Zn2In2N2SO (Pm)

This crystal was derived from ZnGaNO (Pmc21) by replacing 50% of the O by S in an ordered pattern, then replacing Ga by In.

How was it computed?
The geometry is from PBEsol (VASP, 520 eV cutoff) under symmetry constraints. Single-point runs followed with the hybrid HSE06 (VASP). Values from the machine-learned potential SevenNet-l3i5 follow a separate relaxation.

Computing times, on virtual CPUs of a shared AMD EPYC server
Method | k-points | One run
PBEsol (VASP) | 8×4×5 | 3.2 min on 1 CPU
r2SCAN (VASP) | 8×4×5 | 3.4 min on 6 CPUs
MS1 (VASP) | 8×4×5 | 3.3 min on 6 CPUs
HSE06 (VASP) | 5×3×3 | 13 min on 16 CPUs
SevenNet-l3i5 | n/a | under 1 s on 1 CPU
One run is the wall time to compute the 8-atom cell from scratch, at fixed geometry with those k-points, plus any analysis of its bands, orbitals and charges, which differs between methods. Semilocal runs correct the energies, forces and stresses of HSE06 (VASP) for a coarse k-mesh, and a single run's time leaves them out.

The formation energy's elemental references include the S8 molecule. The HSE06 k-mesh is coarse, which can put its gap about 0.1 eV off.

Where are the atoms?
data_Zn2In2N2SO
_symmetry_space_group_name_H-M 'Pm'
_symmetry_Int_Tables_number 6
_cell_length_a 5.706
_cell_length_b 3.558
_cell_length_c 6.135
_cell_angle_alpha 90
_cell_angle_beta 90.5
_cell_angle_gamma 90
loop_
_atom_site_label
_atom_site_fract_x
_atom_site_fract_y
_atom_site_fract_z
N1 0.6409 0 0.8529
N2 0.14 0 0.1629
S1 0.1217 0.5 0.6755
O1 0.622 0.5 0.3233
Zn1 0.9855 0 0.8771
Zn2 0.486 0 0.1439
In1 0.5606 0.5 0.6759
In2 0 0.5 0.2885

What does the calculation predict?
Method | Band gap (eV) | Formation energy (eV/atom) | Volume per atom (Å³) | Bulk modulus (GPa)
PBEsol | n/a | −0.481 | 15.57 | 109
HSE06 | 1.06 | n/a | n/a | n/a
SevenNet-l3i5 | n/a | −0.443 | 16.25 | 97

LDA in the program GPAW disagrees on the band gap, giving 0.00 eV. Local-orbital vdW-DF-C09 in the program SIESTA disagrees on the band gap, giving 0.03 eV.

What is known of its stability?
At 0 K, PBEsol finds no imaginary vibration at the zone centre.